Magnetic moments of Cr21Ga2C6 (Fm-3m)

The starting structure is that of Ni21Ga2B6 (Fm-3m), with Ni replaced by Cr, and B replaced by C.

VASP relaxed the atoms and the lattice in PBE, with PBE PAW potentials (C, Cr_pv, Ga_d), a 520 eV cutoff, Gaussian smearing of 0.1 eV and 4×4×4 k-points along the computed cell's own vectors. The spins are collinear and spin–orbit coupling is left out, so no moment has an orbital part. An atom's moment is the part within a sphere round it, so the atoms' moments needn't add up to the cell's. In a test, such moments on V to Ni lay typically 0.2 to 0.4 μB from measured ordered moments.

Computing times, on virtual CPUs of a shared Intel Xeon server
Method | k-points | Work | Runs | Total CPU time
PBE (VASP) | 4×4×4 | 1 cell of 29 atoms, relaxed | 3 | 88 min
A total includes any relaxation, mostly from another method's geometry, and further runs for band edges, spin states, other properties or references, whose cells and meshes can differ.

The PBE formation energy is against the pure elements, each relaxed by the same method, and has no fitted corrections. In a test on known compounds, such values lay typically 0.05 eV per atom from measured enthalpies, and over 0.18 in one case of ten. It doesn't show whether the crystal is stable against other compounds.

Property | Method and value
Net spin moment of the 29-atom cell | PBE gives 1.06 μB
Formation energy | PBE gives −0.041 eV/atom
Volume | PBE gives 10.34 Å³ per atom

In PBE the state given has parallel spins, and no gap or one of under 0.1 eV. Its spins started with sizes of 3 μB on Cr. The crystal was relaxed from a start with parallel spins. No other order was tried, so the true one is left open. The relaxation kept the symmetry of the atoms and their starting spins. Any distortions of under 0.02 Å were then averaged out.

The crystal is cubic (Fm-3m). Its 29-atom cell in extended XYZ format, in Å:
29
Lattice="0 5.3119 5.3119 5.3119 0 5.3119 5.3119 5.3119 0" pbc="T T T"
C 5.312 5.312 7.722
C 5.312 2.902 5.312
C 2.902 5.312 5.312
C 5.312 5.312 2.902
C 5.312 7.722 5.312
C 7.722 5.312 5.312
Cr 0 0 0
Cr 4.123 4.123 6.501
Cr 4.123 6.501 4.123
Cr 6.501 4.123 4.123
Cr 6.501 6.501 6.501
Cr 6.501 6.501 4.123
Cr 6.501 4.123 6.501
Cr 4.123 6.501 6.501
Cr 4.123 4.123 4.123
Cr 1.797 1.797 0
Cr 1.797 5.312 3.515
Cr 5.312 1.797 3.515
Cr 1.797 3.515 5.312
Cr 1.797 0 1.797
Cr 5.312 3.515 1.797
Cr 3.515 1.797 5.312
Cr 3.515 5.312 1.797
Cr 0 1.797 1.797
Cr 3.515 3.515 0
Cr 3.515 0 3.515
Cr 0 3.515 3.515
Ga 7.968 7.968 7.968
Ga 2.656 2.656 2.656

Spin moments in μB, in the same order of atoms:
PBE: 0.00 0.00 0.00 0.00 0.00 0.00 0.81 0.03 0.03 0.03 0.03 0.03 0.03 0.03 0.03 −0.01 −0.01 −0.01 −0.01 −0.01 −0.01 −0.01 −0.01 −0.01 −0.01 −0.01 −0.01 0.00 0.00